Crystal record: Li3Ga3VO8 (C2/m)

The starting structure is that of Li3Co3MnO8 (R-3m), with Mn replaced by V, and Co replaced by Ga.

Method
VASP relaxed the atoms and the lattice in PBE+U, with PBE PAW potentials (Li_sv, O, V_pv, Ga_d), a 520 eV cutoff, Gaussian smearing of 0.05 eV, U = 3.25 eV on V d and 5×5×5 k-points along the computed cell's own vectors. r2SCAN was run once at that geometry, with no U, from the same starting spins. The spins are collinear and spin–orbit coupling is left out, so no moment has an orbital part. An atom's moment is the part within a sphere round it, so the atoms' moments needn't add up to the cell's. In a test, such moments on V to Ni lay typically 0.2 to 0.4 μB from measured ordered moments.

Computing times, on virtual CPUs of a shared Intel Xeon server
Method | k-points | Work | Runs | Total CPU time
PBE+U (VASP) | 5×5×5 | 1 cell of 15 atoms, relaxed | 19 | 8.8 h
r2SCAN (VASP) | 5×5×5 | 1 cell of 15 atoms, fixed geometry | 1 | 66 min
A total includes any relaxation, mostly from another method's geometry, and further runs for band edges, spin states, other properties or references, whose cells and meshes can differ.

The PBE+U formation energy is against the pure elements, each relaxed by the same method but with no U on V. It includes the fitted corrections of Wang et al. (2021) that the Materials Project uses: −0.687 eV for each O and −1.700 eV for each V. In a test on known compounds, such values lay typically 0.05 eV per atom from measured enthalpies, and over 0.18 in one case of ten. It doesn't show whether the crystal is stable against other compounds.

Structure
The crystal is monoclinic (C2/m). Its 15-atom cell in JSON:
{"lattice_angstrom": [[2.9767, 1.6478, 4.9018], [-2.9767, 1.6478, 4.9018], [0.0, -3.4397, 4.9518]], "species": ["Li", "Li", "Li", "O", "O", "O", "O", "O", "O", "O", "O", "V", "Ga", "Ga", "Ga"], "fractional": [[0.9987, 0.4979, 0.0005], [0.4987, 0.9979, 0.0005], [0.9987, 0.9979, 0.5005], [0.7465, 0.2359, 0.2311], [0.2367, 0.7457, 0.2311], [0.2295, 0.2288, 0.7594], [0.7431, 0.7424, 0.7291], [0.2543, 0.2535, 0.2718], [0.7678, 0.7671, 0.2415], [0.7607, 0.2501, 0.7699], [0.2509, 0.7599, 0.7699], [0.9987, 0.9979, 0.0005], [0.4987, 0.4979, 0.0005], [0.4987, 0.9979, 0.5005], [0.9987, 0.4979, 0.5005]]}

Spin moments in μB, in the same order of atoms:
PBE+U: 0.00 0.00 0.00 0.00 0.00 −0.02 0.00 0.00 −0.02 0.00 0.00 0.99 0.02 0.00 0.00
r2SCAN: 0.00 0.00 0.00 0.00 0.00 −0.03 0.00 0.00 −0.03 0.00 0.00 0.97 0.02 0.00 0.00

Results
Property | Method and value
Net spin moment of the 15-atom cell | PBE+U gives 1.00 μB, r2SCAN gives 1.00 μB
Formation energy | PBE+U gives −2.303 eV/atom
Volume | PBE+U gives 9.93 Å³ per atom

In PBE+U the state given has parallel spins, and a gap at the computed k-points. Its spins started with sizes of 3 μB on V. The crystal was relaxed from a start with parallel spins. No other order was tried, so the true one is left open. While the symmetry was kept, the lowest of these states had partly filled d levels and no gap. So it was relaxed again with no symmetry, which lets the d orbitals fill otherwise. That lowered it by 29 meV per atom, and gave the structure and values here. The orders weren't compared again. Any distortions of under 0.02 Å were then averaged out. The crystal started in the space group R-3m and ended in C2/m. That change may belong to this one state at 0 K, and need not be seen in a sample.